Monoclinic In3Al2GaP6 from first principles

In3Al2GaP6 was built from InGaP2 (Cm; itself made from InP by substitution) by replacing 66.7% of the Ga by Al in an ordered pattern.

Method
Our DFT code relaxed the cell in r2SCAN, with our DFT code's soft PAW datasets, plane waves to 500 eV, Gaussian smearing of 0.02 eV. That geometry also served for G0W0@HSE06 (VASP). A copy was also relaxed with PBEsol (our DFT code).

Computing times, on virtual CPUs of a shared Intel Xeon server
Method | k-points | One run
r2SCAN (our DFT code) | 6×3×6 | 3 min on 4 CPUs
PBEsol (our DFT code) | 6×3×6 | 3.4 min on 2 CPUs
r2SCAN+rVV10 (our DFT code) | 6×3×6 | 2.3 min on 2 CPUs
DD-r2SCANH (VASP) | 3×2×3 | not given
G0W0@HSE06 (VASP) | 2×1×2 | not given
evGW@r2SCAN (VASP) | 2×1×2 | not given
One run is the wall time to compute the 12-atom cell from scratch, at fixed geometry with those k-points, plus any analysis of its bands, orbitals and charges, which differs between methods. One run of DD-r2SCANH (VASP) leaves out the run for its permittivity.

The G0W0@HSE06 gap is rough, as its basis and k-mesh aren't fully converged. The formation energy's elemental references include orthorhombic P.

Structure
The crystal is monoclinic, Cm (No. 8), with a = 17.555 Å, b = 4.014 Å, c = 8.030 Å, β = 103.2°. Its sites are P 2a (0.2511, 0, 0.874), 2a (0.5781, 0, 0.051), 2a (0.9238, 0, 0.214), 2a (0.2394, 0, 0.372), 2a (0.5795, 0, 0.528), 2a (0.9284, 0, 0.711); Al 2a (0.0012, 0, 0.005), 2a (0.6621, 0, 0.331); Ga 2a (0.0031, 0, 0.497); In 2a (0.3339, 0, 0.174), 2a (0.3370, 0, 0.662), 2a (0.6625, 0, 0.831).

Properties
Property | r2SCAN | G0W0@HSE06 | PBEsol
Band gap (eV) | 1.77 | 2.10 | 1.30
Formation energy (eV/atom) | −0.503 | n/a | −0.347
Volume per atom (Å³) | 22.96 | n/a | 22.72
Mean static permittivity | 11.3 | n/a | 12.6
Bulk modulus (GPa) | n/a | n/a | 76

In r2SCAN the gap is nearly direct; the valence edge is mainly P p. evGW@r2SCAN tends to overestimate gaps. The self-consistent evGW@r2SCAN in the program VASP gives a band gap of 2.02 eV.

Stability
At 0 K, r2SCAN finds no imaginary vibration at the zone centre.